Relaxed structures: InAl3N4

Biaxial strain was applied to InAl3N4 in the (001) plane. Positive strain is tensile. Indices refer to the conventional cell of the ordered crystal (Pm). The atoms and the rest of the lattice relaxed, so that the only stress is the imposed one.

InAl3N4 (Pm), +1% biaxial strain in the (001) plane, relaxed in PBEsol (VASP):
{"group": "Pm", "cell": {"a": 5.246, "b": 3.231, "c": 5.551, "beta": 90.32}, "sites": [["Al", "1a", 0.9993, 0, 0.3262], ["Al", "1b", 0.5018, 0.5, 0.1672], ["Al", "1b", 0.9959, 0.5, 0.8401], ["In", "1a", 0.4965, 0, 0.6646], ["N", "1a", 0.0841, 0, 0.6662], ["N", "1a", 0.6323, 0, 0.3047], ["N", "1b", 0.1302, 0.5, 0.1694], ["N", "1b", 0.6399, 0.5, 0.8617]]}

InAl3N4 (Pm), +1% biaxial strain in the (001) plane, relaxed in r2SCAN (VASP):
{"group": "Pm", "cell": {"a": 5.241, "b": 3.228, "c": 5.554, "beta": 90.3}, "sites": [["Al", "1a", 0.9991, 0, 0.3262], ["Al", "1b", 0.5025, 0.5, 0.1667], ["Al", "1b", 0.9952, 0.5, 0.8404], ["In", "1a", 0.4969, 0, 0.6646], ["N", "1a", 0.083, 0, 0.6661], ["N", "1a", 0.6325, 0, 0.3042], ["N", "1b", 0.1305, 0.5, 0.1691], ["N", "1b", 0.6403, 0.5, 0.8627]]}

InAl3N4 (Pm), +2% biaxial strain in the (001) plane, relaxed in PBEsol (VASP):
{"group": "Pm", "cell": {"a": 5.298, "b": 3.263, "c": 5.514, "beta": 90.31}, "sites": [["Al", "1a", 0.9987, 0, 0.3259], ["Al", "1b", 0.502, 0.5, 0.1675], ["Al", "1b", 0.9951, 0.5, 0.8396], ["In", "1a", 0.495, 0, 0.6659], ["N", "1a", 0.0847, 0, 0.6677], ["N", "1a", 0.6328, 0, 0.3034], ["N", "1b", 0.1309, 0.5, 0.1703], ["N", "1b", 0.6407, 0.5, 0.8597]]}

InAl3N4 (Pm), +2% biaxial strain in the (001) plane, relaxed in r2SCAN (VASP):
{"group": "Pm", "cell": {"a": 5.293, "b": 3.26, "c": 5.519, "beta": 90.3}, "sites": [["Al", "1a", 0.9987, 0, 0.326], ["Al", "1b", 0.5027, 0.5, 0.167], ["Al", "1b", 0.9944, 0.5, 0.8399], ["In", "1a", 0.4955, 0, 0.6659], ["N", "1a", 0.0836, 0, 0.6674], ["N", "1a", 0.633, 0, 0.3031], ["N", "1b", 0.1311, 0.5, 0.17], ["N", "1b", 0.6411, 0.5, 0.8608]]}

InAl3N4 (Pm), +3% biaxial strain in the (001) plane, relaxed in PBEsol (VASP):
{"group": "Pm", "cell": {"a": 5.35, "b": 3.295, "c": 5.478, "beta": 90.3}, "sites": [["Al", "1a", 0.9983, 0, 0.3257], ["Al", "1b", 0.5023, 0.5, 0.1677], ["Al", "1b", 0.9942, 0.5, 0.8392], ["In", "1a", 0.4937, 0, 0.6672], ["N", "1a", 0.0852, 0, 0.6692], ["N", "1a", 0.6333, 0, 0.3021], ["N", "1b", 0.1315, 0.5, 0.1712], ["N", "1b", 0.6415, 0.5, 0.8577]]}

InAl3N4 (Pm), +3% biaxial strain in the (001) plane, relaxed in r2SCAN (VASP):
{"group": "Pm", "cell": {"a": 5.345, "b": 3.292, "c": 5.485, "beta": 90.3}, "sites": [["Al", "1a", 0.9982, 0, 0.3259], ["Al", "1b", 0.5032, 0.5, 0.1672], ["Al", "1b", 0.9934, 0.5, 0.8395], ["In", "1a", 0.4941, 0, 0.6672], ["N", "1a", 0.0841, 0, 0.6688], ["N", "1a", 0.6335, 0, 0.3019], ["N", "1b", 0.1317, 0.5, 0.1708], ["N", "1b", 0.6417, 0.5, 0.8588]]}

InAl3N4 (Pm), +3% biaxial strain in the (001) plane, other dimensions held, relaxed in PBEsol (VASP):
{"group": "Pm", "cell": {"a": 5.35, "b": 3.295, "c": 5.59, "beta": 90.34}, "sites": [["Al", "1a", 0.9987, 0, 0.3264], ["Al", "1b", 0.5024, 0.5, 0.1668], ["Al", "1b", 0.9946, 0.5, 0.8397], ["In", "1a", 0.4961, 0, 0.666], ["N", "1a", 0.0851, 0, 0.6673], ["N", "1a", 0.6324, 0, 0.3041], ["N", "1b", 0.1303, 0.5, 0.1697], ["N", "1b", 0.6403, 0.5, 0.8601]]}

InAl3N4 (Pm), +3% biaxial strain in the (001) plane, other dimensions held, relaxed in r2SCAN (VASP):
{"group": "Pm", "cell": {"a": 5.345, "b": 3.292, "c": 5.591, "beta": 90.32}, "sites": [["Al", "1a", 0.9986, 0, 0.3264], ["Al", "1b", 0.5033, 0.5, 0.1663], ["Al", "1b", 0.9938, 0.5, 0.84], ["In", "1a", 0.4964, 0, 0.666], ["N", "1a", 0.084, 0, 0.6672], ["N", "1a", 0.6327, 0, 0.3037], ["N", "1b", 0.1306, 0.5, 0.1694], ["N", "1b", 0.6407, 0.5, 0.861]]}
